Relaxed structures: Sc3AlC

In Sc3AlC, every Sc atom was replaced by Zr, La or Lu. Each began in the structure of Sc3AlC, and the atoms and the lattice relaxed within its symmetry.

Sc3AlC (Pm-3m), relaxed in SCAN+rVV10 (VASP):
{"group": "Pm-3m", "cell": {"a": 4.497}, "sites": [["Al", "1a", 0, 0, 0], ["C", "1b", 0.5, 0.5, 0.5], ["Sc", "3c", 0, 0.5, 0.5]]}

Sc3AlC (Pm-3m), relaxed in HSE06 (our DFT code):
{"group": "Pm-3m", "cell": {"a": 4.497}, "sites": [["Al", "1a", 0, 0, 0], ["C", "1b", 0.5, 0.5, 0.5], ["Sc", "3c", 0, 0.5, 0.5]]}

Sc3AlC (Pm-3m), relaxed in HISS (our DFT code):
{"group": "Pm-3m", "cell": {"a": 4.491}, "sites": [["Al", "1a", 0, 0, 0], ["C", "1b", 0.5, 0.5, 0.5], ["Sc", "3c", 0, 0.5, 0.5]]}

Zr3AlC (Pm-3m), unstable to distortion according to a learned potential, relaxed in LDA (VASP):
{"group": "Pm-3m", "cell": {"a": 4.458}, "sites": [["Al", "1a", 0, 0, 0], ["C", "1b", 0.5, 0.5, 0.5], ["Zr", "3c", 0, 0.5, 0.5]]}

Zr3AlC (Pm-3m), unstable to distortion according to a learned potential, relaxed in MS2 (VASP):
{"group": "Pm-3m", "cell": {"a": 4.507}, "sites": [["Al", "1a", 0, 0, 0], ["C", "1b", 0.5, 0.5, 0.5], ["Zr", "3c", 0, 0.5, 0.5]]}

Zr3AlC (Pm-3m), unstable to distortion according to a learned potential, relaxed in SCAN+rVV10 (VASP):
{"group": "Pm-3m", "cell": {"a": 4.509}, "sites": [["Al", "1a", 0, 0, 0], ["C", "1b", 0.5, 0.5, 0.5], ["Zr", "3c", 0, 0.5, 0.5]]}

Zr3AlC (Pm-3m), unstable to distortion according to a learned potential, relaxed in HSE06 (our DFT code):
{"group": "Pm-3m", "cell": {"a": 4.501}, "sites": [["Al", "1a", 0, 0, 0], ["C", "1b", 0.5, 0.5, 0.5], ["Zr", "3c", 0, 0.5, 0.5]]}

Zr3AlC (Pm-3m), unstable to distortion according to a learned potential, relaxed in HISS (our DFT code):
{"group": "Pm-3m", "cell": {"a": 4.495}, "sites": [["Al", "1a", 0, 0, 0], ["C", "1b", 0.5, 0.5, 0.5], ["Zr", "3c", 0, 0.5, 0.5]]}

La3AlC (Pm-3m), relaxed in MS2 (VASP):
{"group": "Pm-3m", "cell": {"a": 5.181}, "sites": [["Al", "1a", 0, 0, 0], ["C", "1b", 0.5, 0.5, 0.5], ["La", "3c", 0, 0.5, 0.5]]}

La3AlC (Pm-3m), relaxed in SCAN+rVV10 (VASP):
{"group": "Pm-3m", "cell": {"a": 5.194}, "sites": [["Al", "1a", 0, 0, 0], ["C", "1b", 0.5, 0.5, 0.5], ["La", "3c", 0, 0.5, 0.5]]}

La3AlC (Pm-3m), relaxed in HSE06 (our DFT code):
{"group": "Pm-3m", "cell": {"a": 5.223}, "sites": [["Al", "1a", 0, 0, 0], ["C", "1b", 0.5, 0.5, 0.5], ["La", "3c", 0, 0.5, 0.5]]}

La3AlC (Pm-3m), relaxed in HISS (our DFT code):
{"group": "Pm-3m", "cell": {"a": 5.236}, "sites": [["Al", "1a", 0, 0, 0], ["C", "1b", 0.5, 0.5, 0.5], ["La", "3c", 0, 0.5, 0.5]]}

Lu3AlC (Pm-3m), relaxed in r2SCAN (our DFT code):
{"group": "Pm-3m", "cell": {"a": 4.717}, "sites": [["Al", "1a", 0, 0, 0], ["C", "1b", 0.5, 0.5, 0.5], ["Lu", "3c", 0, 0.5, 0.5]]}

Lu3AlC (Pm-3m), relaxed in LDA (VASP):
{"group": "Pm-3m", "cell": {"a": 4.642}, "sites": [["Al", "1a", 0, 0, 0], ["C", "1b", 0.5, 0.5, 0.5], ["Lu", "3c", 0, 0.5, 0.5]]}

Lu3AlC (Pm-3m), relaxed in MS2 (VASP):
{"group": "Pm-3m", "cell": {"a": 4.679}, "sites": [["Al", "1a", 0, 0, 0], ["C", "1b", 0.5, 0.5, 0.5], ["Lu", "3c", 0, 0.5, 0.5]]}

Lu3AlC (Pm-3m), relaxed in SCAN+rVV10 (VASP):
{"group": "Pm-3m", "cell": {"a": 4.692}, "sites": [["Al", "1a", 0, 0, 0], ["C", "1b", 0.5, 0.5, 0.5], ["Lu", "3c", 0, 0.5, 0.5]]}

Lu3AlC (Pm-3m), relaxed in HSE06 (our DFT code):
{"group": "Pm-3m", "cell": {"a": 4.748}, "sites": [["Al", "1a", 0, 0, 0], ["C", "1b", 0.5, 0.5, 0.5], ["Lu", "3c", 0, 0.5, 0.5]]}

Lu3AlC (Pm-3m), relaxed in HISS (our DFT code):
{"group": "Pm-3m", "cell": {"a": 4.739}, "sites": [["Al", "1a", 0, 0, 0], ["C", "1b", 0.5, 0.5, 0.5], ["Lu", "3c", 0, 0.5, 0.5]]}

Lu3AlC (Pm-3m), held on the lattice of Sc3AlC, relaxed in r2SCAN (our DFT code):
{"group": "Pm-3m", "cell": {"a": 4.502}, "sites": [["Al", "1a", 0, 0, 0], ["C", "1b", 0.5, 0.5, 0.5], ["Lu", "3c", 0, 0.5, 0.5]]}

Lu3AlC (Pm-3m), held on the lattice of Sc3AlC, relaxed in PBEsol (our DFT code):
{"group": "Pm-3m", "cell": {"a": 4.467}, "sites": [["Al", "1a", 0, 0, 0], ["C", "1b", 0.5, 0.5, 0.5], ["Lu", "3c", 0, 0.5, 0.5]]}

Lu3AlC (Pm-3m), held on the lattice of Sc3AlC, relaxed in LDA (VASP):
{"group": "Pm-3m", "cell": {"a": 4.431}, "sites": [["Al", "1a", 0, 0, 0], ["C", "1b", 0.5, 0.5, 0.5], ["Lu", "3c", 0, 0.5, 0.5]]}

Lu3AlC (Pm-3m), held on the lattice of Sc3AlC, relaxed in MS2 (VASP):
{"group": "Pm-3m", "cell": {"a": 4.512}, "sites": [["Al", "1a", 0, 0, 0], ["C", "1b", 0.5, 0.5, 0.5], ["Lu", "3c", 0, 0.5, 0.5]]}

Lu3AlC (Pm-3m), held on the lattice of Sc3AlC, relaxed in SCAN+rVV10 (VASP):
{"group": "Pm-3m", "cell": {"a": 4.497}, "sites": [["Al", "1a", 0, 0, 0], ["C", "1b", 0.5, 0.5, 0.5], ["Lu", "3c", 0, 0.5, 0.5]]}

Lu3AlC (Pm-3m), held on the lattice of Sc3AlC, relaxed in HSE06 (our DFT code):
{"group": "Pm-3m", "cell": {"a": 4.497}, "sites": [["Al", "1a", 0, 0, 0], ["C", "1b", 0.5, 0.5, 0.5], ["Lu", "3c", 0, 0.5, 0.5]]}

Lu3AlC (Pm-3m), held on the lattice of Sc3AlC, relaxed in HISS (our DFT code):
{"group": "Pm-3m", "cell": {"a": 4.491}, "sites": [["Al", "1a", 0, 0, 0], ["C", "1b", 0.5, 0.5, 0.5], ["Lu", "3c", 0, 0.5, 0.5]]}
